Relaxed structures: MgZn3Se4

The Mg and Zn atoms of MgZn3Se4 were arranged in different patterns on the sites that they share. All patterns used one cell of 16 atoms with 8 of these sites, and the atoms and the lattice relaxed.

MgZn3Se4 (Cm), Cm order with 42% unlike pairs, relaxed in HSE06 (our DFT code):
{"group": "Cm", "cell": {"a": 15.089, "b": 4.071, "c": 7.061, "beta": 117.84}, "sites": [["Mg", "2a", 0.0022, 0, 0.3338], ["Se", "2a", 0.1896, 0.5, 0.0248], ["Se", "2a", 0.1943, 0, 0.5259], ["Se", "2a", 0.4353, 0, 0.0946], ["Se", "2a", 0.4405, 0.5, 0.6147], ["Zn", "2a", 0.0026, 0.5, 0.8378], ["Zn", "2a", 0.2502, 0, 0.9162], ["Zn", "2a", 0.2551, 0.5, 0.4222]]}

MgZn3Se4 (started in Cm), Cm order with 42% unlike pairs, relaxed in PBEsol (VASP):
16
Lattice="-2.0149 3.4914 -6.618 2.0153 -3.5018 -6.6236 -8.0614 -0.0006 0.0003" pbc="T T T"
Se -6.046 -1.158 -10.735
Se -2.016 -1.158 -10.735
Zn -6.045 1.158 -9.852
Zn -2.014 1.159 -9.853
Se -4.03 -2.399 -7.498
Se 0 -2.399 -7.499
Se -6.045 1.223 -7.405
Se -2.015 1.223 -7.405
Mg -6.046 -1.185 -6.588
Mg -2.015 -1.185 -6.588
Zn -8.061 2.342 -6.581
Zn -4.03 2.342 -6.581
Se -6.046 -1.186 -4.034
Se -2.015 -1.186 -4.034
Zn -6.047 1.157 -3.317
Zn -2.016 1.157 -3.317

MgZn3Se4 (started in Cm), Cm order with 42% unlike pairs, relaxed in r2SCAN (our DFT code):
16
Lattice="-2.0246 3.5071 -6.6448 2.0244 -3.5153 -6.649 -8.0982 -0.0002 -0.0001" pbc="T T T"
Se -6.075 -1.163 -10.777
Se -2.026 -1.162 -10.777
Zn -6.073 1.167 -9.895
Zn -2.024 1.167 -9.895
Se -4.049 -2.402 -7.518
Se 0 -2.402 -7.518
Se -6.073 1.223 -7.436
Se -2.024 1.223 -7.436
Mg -6.073 -1.189 -6.616
Mg -2.024 -1.188 -6.615
Zn -8.098 2.352 -6.61
Zn -4.049 2.352 -6.61
Se -6.073 -1.188 -4.058
Se -2.024 -1.187 -4.058
Zn -6.075 1.163 -3.324
Zn -2.026 1.163 -3.324

MgZn3Se4 (Cm), Cm order with 42% unlike pairs, relaxed in BLYP+U+D4 (our DFT code):
{"group": "Cm", "cell": {"a": 15.097, "b": 4.061, "c": 7.036, "beta": 117.74}, "sites": [["Mg", "2a", 0.0025, 0, 0.3338], ["Se", "2a", 0.1895, 0.5, 0.0245], ["Se", "2a", 0.1928, 0, 0.5244], ["Se", "2a", 0.436, 0, 0.0975], ["Se", "2a", 0.4405, 0.5, 0.6123], ["Zn", "2a", 0.0028, 0.5, 0.8381], ["Zn", "2a", 0.2509, 0, 0.9167], ["Zn", "2a", 0.2553, 0.5, 0.4227]]}

MgZn3Se4 (Cm), Cm order with 42% unlike pairs, relaxed in r2SCAN+D3(BJ)-ATM (our DFT code):
{"group": "Cm", "cell": {"a": 14.968, "b": 4.032, "c": 6.992, "beta": 117.78}, "sites": [["Mg", "2a", 0.0025, 0, 0.3339], ["Se", "2a", 0.1894, 0.5, 0.0248], ["Se", "2a", 0.1948, 0, 0.526], ["Se", "2a", 0.4345, 0, 0.0933], ["Se", "2a", 0.4406, 0.5, 0.6154], ["Zn", "2a", 0.0027, 0.5, 0.8383], ["Zn", "2a", 0.2499, 0, 0.9158], ["Zn", "2a", 0.2557, 0.5, 0.4225]]}

MgZn3Se4 (Cm), Cm order with 46% unlike pairs, relaxed in HSE06 (our DFT code):
{"group": "Cm", "cell": {"a": 13.335, "b": 8.149, "c": 9.706, "beta": 133.33}, "sites": [["Mg", "2a", 0.3357, 0, 0.6662], ["Mg", "2a", 0.4234, 0, 0.3317], ["Se", "2a", 0.0281, 0, 0.6665], ["Se", "2a", 0.0303, 0.5, 0.672], ["Se", "2a", 0.1017, 0, 0.3237], ["Se", "2a", 0.1165, 0.5, 0.3339], ["Se", "4b", 0.2715, 0.2542, 0.1617], ["Se", "4b", 0.3591, 0.2568, 0.8365], ["Zn", "2a", 0.3421, 0.5, 0.6685], ["Zn", "2a", 0.4177, 0.5, 0.3293], ["Zn", "4b", 0.0871, 0.2493, 0.1643], ["Zn", "4b", 0.172, 0.2517, 0.8338]]}

MgZn3Se4 (Cm), Cm order with 46% unlike pairs, relaxed in PBEsol (VASP):
{"group": "Cm", "cell": {"a": 13.23, "b": 8.07, "c": 9.618, "beta": 133.35}, "sites": [["Mg", "2a", 0.3351, 0, 0.6658], ["Mg", "2a", 0.4242, 0, 0.3315], ["Se", "2a", 0.0285, 0, 0.6667], ["Se", "2a", 0.0312, 0.5, 0.6733], ["Se", "2a", 0.0996, 0, 0.3218], ["Se", "2a", 0.1185, 0.5, 0.3345], ["Se", "4b", 0.2705, 0.255, 0.1608], ["Se", "4b", 0.3591, 0.2582, 0.8375], ["Zn", "2a", 0.3431, 0.5, 0.6691], ["Zn", "2a", 0.417, 0.5, 0.3291], ["Zn", "4b", 0.0871, 0.2491, 0.1642], ["Zn", "4b", 0.1722, 0.2517, 0.8339]]}

MgZn3Se4 (Cm), Cm order with 46% unlike pairs, relaxed in r2SCAN (our DFT code):
{"group": "Cm", "cell": {"a": 13.286, "b": 8.104, "c": 9.66, "beta": 133.37}, "sites": [["Mg", "2a", 0.0791, 0.5, 0.6684], ["Mg", "2a", 0.1673, 0.5, 0.334], ["Se", "2a", 0.3855, 0, 0.6658], ["Se", "2a", 0.4023, 0.5, 0.6771], ["Se", "2a", 0.4722, 0, 0.3274], ["Se", "2a", 0.4748, 0.5, 0.3334], ["Se", "4b", 0.144, 0.2426, 0.163], ["Se", "4b", 0.232, 0.2455, 0.8388], ["Zn", "2a", 0.0857, 0, 0.671], ["Zn", "2a", 0.1603, 0, 0.331], ["Zn", "4b", 0.3308, 0.2482, 0.1661], ["Zn", "4b", 0.4158, 0.2509, 0.8359]]}

MgZn3Se4 (Cm), Cm order with 46% unlike pairs, relaxed in BLYP+U+D4 (our DFT code):
{"group": "Cm", "cell": {"a": 13.36, "b": 8.123, "c": 9.7, "beta": 133.49}, "sites": [["Mg", "2a", 0.3365, 0, 0.6662], ["Mg", "2a", 0.4238, 0, 0.3322], ["Se", "2a", 0.0274, 0, 0.6664], ["Se", "2a", 0.0281, 0.5, 0.6698], ["Se", "2a", 0.103, 0, 0.3261], ["Se", "2a", 0.1146, 0.5, 0.3337], ["Se", "4b", 0.2723, 0.2526, 0.1628], ["Se", "4b", 0.3586, 0.2551, 0.8353], ["Zn", "2a", 0.342, 0.5, 0.6682], ["Zn", "2a", 0.4183, 0.5, 0.3293], ["Zn", "4b", 0.0875, 0.2493, 0.1644], ["Zn", "4b", 0.1722, 0.2519, 0.8336]]}

MgZn3Se4 (Cc), relaxed in PBEsol (VASP):
{"group": "Cc", "cell": {"a": 8.069, "b": 13.997, "c": 7.736, "beta": 121.3}, "sites": [["Mg", "4a", 0.1274, 0.4567, 0.5073], ["Se", "4a", 0.0588, 0.2865, 0.3727], ["Se", "4a", 0.0684, 0.2088, 0.8851], ["Se", "4a", 0.3072, 0.0443, 0.3796], ["Se", "4a", 0.3266, 0.455, 0.8918], ["Zn", "4a", 0.1277, 0.0422, 0.0077], ["Zn", "4a", 0.3736, 0.2096, 0.5018], ["Zn", "4a", 0.3821, 0.2908, 0.0133]]}

MgZn3Se4 (Cc), relaxed in r2SCAN (our DFT code):
{"group": "Cc", "cell": {"a": 8.103, "b": 14.052, "c": 7.771, "beta": 121.33}, "sites": [["Mg", "4a", 0.1231, 0.457, 0.4924], ["Se", "4a", 0.183, 0.2087, 0.1153], ["Se", "4a", 0.1916, 0.2871, 0.6265], ["Se", "4a", 0.4255, 0.0448, 0.6091], ["Se", "4a", 0.443, 0.456, 0.1201], ["Zn", "4a", 0.1234, 0.042, 0.9923], ["Zn", "4a", 0.3691, 0.2091, 0.4873], ["Zn", "4a", 0.3773, 0.2906, 0.9979]]}

MgZn3Se4 (Cc), relaxed in BLYP+U+D4 (our DFT code):
{"group": "Cc", "cell": {"a": 8.121, "b": 14.079, "c": 7.813, "beta": 121.27}, "sites": [["Mg", "4a", 0.1286, 0.4573, 0.5082], ["Se", "4a", 0.0604, 0.2887, 0.3753], ["Se", "4a", 0.0671, 0.2086, 0.8838], ["Se", "4a", 0.3105, 0.0431, 0.3805], ["Se", "4a", 0.3215, 0.4562, 0.8873], ["Zn", "4a", 0.1278, 0.0417, 0.0084], ["Zn", "4a", 0.3744, 0.2092, 0.5036], ["Zn", "4a", 0.3814, 0.2912, 0.012]]}

MgZn3Se4 (Cc), relaxed in r2SCAN+D3(BJ)-ATM (our DFT code):
{"group": "Cc", "cell": {"a": 8.068, "b": 13.993, "c": 7.74, "beta": 121.31}, "sites": [["Mg", "4a", 0.1278, 0.457, 0.5077], ["Se", "4a", 0.0593, 0.2871, 0.3734], ["Se", "4a", 0.068, 0.2087, 0.8847], ["Se", "4a", 0.308, 0.044, 0.3798], ["Se", "4a", 0.3254, 0.4552, 0.8909], ["Zn", "4a", 0.1277, 0.042, 0.0078], ["Zn", "4a", 0.3737, 0.2095, 0.5021], ["Zn", "4a", 0.3819, 0.2908, 0.0128]]}

MgZn3Se4 (Pm), relaxed in HSE06 (our DFT code):
{"group": "Pm", "cell": {"a": 6.667, "b": 4.07, "c": 7.068, "beta": 90.02}, "sites": [["Mg", "1b", 0.0071, 0.5, 0.3342], ["Se", "1a", 0.3799, 0, 0.8339], ["Se", "1a", 0.8771, 0, 0.1584], ["Se", "1b", 0.3932, 0.5, 0.3356], ["Se", "1b", 0.8795, 0.5, 0.6757], ["Zn", "1a", 0.007, 0, 0.8341], ["Zn", "1a", 0.5074, 0, 0.1648], ["Zn", "1b", 0.5079, 0.5, 0.671]]}

MgZn3Se4 (Pm), relaxed in BLYP+U+D4 (our DFT code):
{"group": "Pm", "cell": {"a": 6.679, "b": 4.06, "c": 7.042, "beta": 90.02}, "sites": [["Mg", "1b", 0.0077, 0.5, 0.3337], ["Se", "1a", 0.3799, 0, 0.8341], ["Se", "1a", 0.8779, 0, 0.161], ["Se", "1b", 0.3896, 0.5, 0.3355], ["Se", "1b", 0.8797, 0.5, 0.6733], ["Zn", "1a", 0.0074, 0, 0.8342], ["Zn", "1a", 0.5083, 0, 0.1654], ["Zn", "1b", 0.5087, 0.5, 0.6706]]}
